Tetragonal CoInSn4 from first principles

CoInSn4 was built from CoAuSn4 (P4/mmm) by replacing Au by In.

We optimised the atoms and lattice with plane-wave r2SCAN in our DFT code, keeping the symmetry. For comparison we relaxed it with PBEsol (our DFT code).

Computing times, on virtual CPUs of a shared AMD EPYC server
Method | k-points | One run
r2SCAN (our DFT code) | 8×8×5 | 43 s on 1 CPU
PBEsol (our DFT code) | 8×8×5 | 25 s on 1 CPU
rMS-RPBEl (VASP) | 8×8×5 | not given
LAK (VASP) | 8×8×5 | not given
HSE06 (our DFT code) | 7×7×4 | 47 s on 4 CPUs
HSEsol (our DFT code) | 7×7×4 | 48 s on 4 CPUs
PBEsol+DMFT (w2dynamics) | 8×8×6 | not given
One run is the wall time to compute the 6-atom cell from scratch, at fixed geometry with those k-points, plus any analysis of its bands, orbitals and charges, which differs between methods. DMFT's k-points and times are for primitive cells, which can have fewer atoms, and one run covers its bands and all the iterations of its loop.

A machine-learned potential finds that this structure, once disturbed, distorts and gains at least 7 meV per atom. The properties listed below are for a state with no moment on Co. The plasma energy is the unscreened one, from the bands' slopes on the Fermi surface, which was sampled on a fine grid of its own, and not on the k-mesh. It is not the plasmon's energy, which is shifted by transitions between bands. Among metals that have been measured, Drude fits to optical data mostly come within 10% of such values for simple and noble metals. They are up to about 40% lower for transition metals and their compounds, and lower still for strongly correlated ones. The mean over directions is a root mean square. The product ρλ of resistivity and mean free path follows from the Fermi surface alone, which was sampled on a fine grid of its own, and not on the k-mesh. It assumes one mean free path λ for all electrons, and gives neither ρ nor λ by itself. The smaller it is, the less resistivity a thin film's or wire's surfaces add. As a guide to real films it is rough: among metals that have been measured, fits to resistivity against thickness match it for some, and are larger for most, at times tenfold. The mean over directions is a harmonic one.

The crystal is tetragonal (P4/mmm). Its primitive cell in extended XYZ format, in Å:
6
Lattice="4.4768 0 0 0 4.4768 0 0 0 7.3556" pbc="T T T"
Co 0 0 0
Sn 0 2.238 1.517
Sn 0 2.238 5.839
Sn 2.238 0 1.517
Sn 2.238 0 5.839
In 2.238 2.238 3.678

At 0 K, PBEsol finds almost no stiffness against one strain. In r2SCAN it is unstable against its elements.

Property | Method and value
Formation energy (eV/atom) | r2SCAN gives 0.142, PBEsol gives 0.010
Volume per atom (Å³) | r2SCAN gives 24.57, PBEsol gives 24.14
Drude plasma energy (mean over directions), in eV | r2SCAN gives 4.93, PBEsol gives 4.82
Resistivity times mean free path, ρλ (mean over directions), in 10⁻¹⁶ Ω m² | r2SCAN gives 14.1, PBEsol gives 13.2

It has no band gap in r2SCAN, and the states at the Fermi level are mainly Sn p and Co d. It has none in HSE06 or HSEsol either. LAK in the program VASP disagrees on the formation energy, giving 0.274 eV/atom. Dynamical mean-field theory (PBEsol+DMFT in w2dynamics; U = 7.3 eV and J = 0.88 eV on Co d) describes the paramagnet at 600 K. Such results depend on U and J. The paramagnet is a Fermi liquid. It has a mass enhancement of 1.2 and no large unscreened d moment.